Relaxed structures: NbIr3

Films of NbIr3 were cut with (0001) or (10-10) faces. Each has the bulk's composition, and bare surfaces. The in-plane lattice was held at the bulk's, and all atoms relaxed.

NbIr3 (P63/mmc), relaxed in rVV10+SOC (our DFT code):
{"group": "P6_3/mmc", "cell": {"a": 5.625, "c": 4.52}, "sites": [["Ir", "6h", 0.1644, 0.3287, 0.75], ["Nb", "2c", "1/3", "2/3", 0.25]]}

The (0001) surface of NbIr3 (P63/mmc), 8.9 Å film, relaxed in r2SCAN (our DFT code):
16
Lattice="5.5435 0 0 -2.7718 4.8008 0 0 0 19.6531" pbc="T T F"
Ir 1.428 0.824 6.543
Ir 4.116 0.824 6.543
Ir 2.772 3.152 6.543
Nb 0 3.201 6.583
Ir 0 1.563 8.705
Nb 2.772 1.6 8.71
Ir -1.418 4.019 8.705
Ir 1.418 4.019 8.705
Ir 1.353 0.781 10.948
Ir 4.19 0.781 10.948
Nb 0 3.201 10.943
Ir 2.772 3.238 10.948
Ir 0 1.649 13.11
Nb 2.772 1.6 13.07
Ir -1.344 3.976 13.11
Ir 1.344 3.976 13.11

The (0001) surface of NbIr3 (P63/mmc), 8.9 Å film, relaxed in PBEsol (VASP):
16
Lattice="5.5188 0 0 -2.7594 4.7794 0 0 0 19.6531" pbc="T T F"
Ir 1.417 0.818 6.553
Ir 4.101 0.818 6.553
Ir 2.759 3.143 6.553
Nb 0 3.186 6.591
Ir 0 1.558 8.711
Nb 2.759 1.593 8.715
Ir -1.41 4 8.711
Ir 1.41 4 8.711
Ir 1.35 0.779 10.942
Ir 4.169 0.779 10.942
Nb 0 3.186 10.938
Ir 2.759 3.221 10.942
Ir 0 1.637 13.1
Nb 2.759 1.593 13.062
Ir -1.342 3.961 13.1
Ir 1.342 3.961 13.1

The (0001) surface of NbIr3 (P63/mmc), 8.9 Å film, relaxed in rVV10+SOC (our DFT code):
16
Lattice="5.6251 0 0 -2.8125 4.8715 0 0 0 19.6531" pbc="T T F"
Ir 1.444 0.833 6.48
Ir 4.182 0.833 6.48
Nb 0 3.248 6.531
Ir 2.813 3.205 6.48
Ir 0 1.591 8.69
Nb 2.813 1.624 8.692
Ir -1.434 4.076 8.69
Ir 1.434 4.076 8.69
Ir 1.378 0.796 10.963
Ir 4.247 0.796 10.963
Nb 0 3.248 10.961
Ir 2.813 3.28 10.963
Nb 2.813 1.624 13.122
Ir 0 1.667 13.173
Ir -1.369 4.038 13.173
Ir 1.369 4.038 13.173

The (0001) surface of NbIr3 (P63/mmc), 8.9 Å film, relaxed in r2SCAN+SOC (our DFT code):
16
Lattice="5.5444 0 0 -2.7722 4.8016 0 0 0 19.6531" pbc="T T F"
Ir 1.426 0.823 6.542
Ir 4.118 0.823 6.542
Ir 2.772 3.155 6.542
Nb 0 3.201 6.581
Ir 0 1.564 8.705
Nb 2.772 1.601 8.711
Ir -1.418 4.02 8.705
Ir 1.418 4.02 8.705
Ir 1.354 0.782 10.948
Ir 4.19 0.782 10.948
Nb 0 3.201 10.942
Ir 2.772 3.238 10.948
Ir 0 1.647 13.111
Nb 2.772 1.601 13.072
Ir -1.346 3.978 13.111
Ir 1.346 3.978 13.111

The (10-10) surface of NbIr3 (P63/mmc), 9.6 Å film, relaxed in r2SCAN (our DFT code):
16
Lattice="5.5435 0 0 0 4.4552 0 0 0 20.9642" pbc="T T F"
Nb 0 1.114 6.614
Ir 2.772 1.114 6.613
Ir 1.421 3.341 7.285
Ir 4.122 3.341 7.285
Ir 1.408 1.114 8.887
Ir 4.136 1.114 8.887
Nb 0 3.341 9.583
Ir 2.772 3.341 9.703
Ir 0 1.114 11.261
Nb 2.772 1.114 11.381
Ir 1.364 3.341 12.077
Ir 4.18 3.341 12.077
Ir 1.351 1.114 13.68
Ir 4.193 1.114 13.68
Ir 0 3.341 14.351
Nb 2.772 3.341 14.35

The (10-10) surface of NbIr3 (P63/mmc), 9.6 Å film, relaxed in PBEsol (VASP):
16
Lattice="5.5188 0 0 0 4.4365 0 0 0 20.9642" pbc="T T F"
Nb 0 1.109 6.619
Ir 2.759 1.109 6.625
Ir 1.412 3.327 7.297
Ir 4.107 3.327 7.297
Ir 1.399 1.109 8.894
Ir 4.12 1.109 8.894
Nb 0 3.327 9.596
Ir 2.759 3.327 9.704
Ir 0 1.109 11.261
Nb 2.759 1.109 11.368
Ir 1.36 3.327 12.07
Ir 4.158 3.327 12.07
Ir 1.347 1.109 13.667
Ir 4.171 1.109 13.667
Ir 0 3.327 14.339
Nb 2.759 3.327 14.345

The (10-10) surface of NbIr3 (P63/mmc), 9.6 Å film, relaxed in rVV10+SOC (our DFT code):
16
Lattice="5.6251 0 0 0 4.52 0 0 0 20.9642" pbc="T T F"
Nb 0 1.13 6.548
Ir 2.813 1.13 6.535
Ir 1.435 3.39 7.225
Ir 4.191 3.39 7.225
Ir 1.424 1.13 8.864
Ir 4.201 1.13 8.864
Nb 0 3.39 9.578
Ir 2.813 3.39 9.69
Ir 0 1.13 11.274
Nb 2.813 1.13 11.386
Ir 1.388 3.39 12.1
Ir 4.237 3.39 12.1
Ir 1.378 1.13 13.739
Ir 4.247 1.13 13.739
Ir 0 3.39 14.429
Nb 2.813 3.39 14.417

The (10-10) surface of NbIr3 (P63/mmc), 9.6 Å film, relaxed in r2SCAN+SOC (our DFT code):
16
Lattice="5.5444 0 0 0 4.4538 0 0 0 20.9642" pbc="T T F"
Nb 0 1.113 6.611
Ir 2.772 1.113 6.611
Ir 1.419 3.34 7.282
Ir 4.125 3.34 7.282
Ir 1.407 1.113 8.885
Ir 4.137 1.113 8.885
Nb 0 3.34 9.587
Ir 2.772 3.34 9.699
Ir 0 1.113 11.265
Nb 2.772 1.113 11.377
Ir 1.365 3.34 12.079
Ir 4.179 3.34 12.079
Ir 1.353 1.113 13.683
Ir 4.192 1.113 13.683
Ir 0 3.34 14.353
Nb 2.772 3.34 14.354
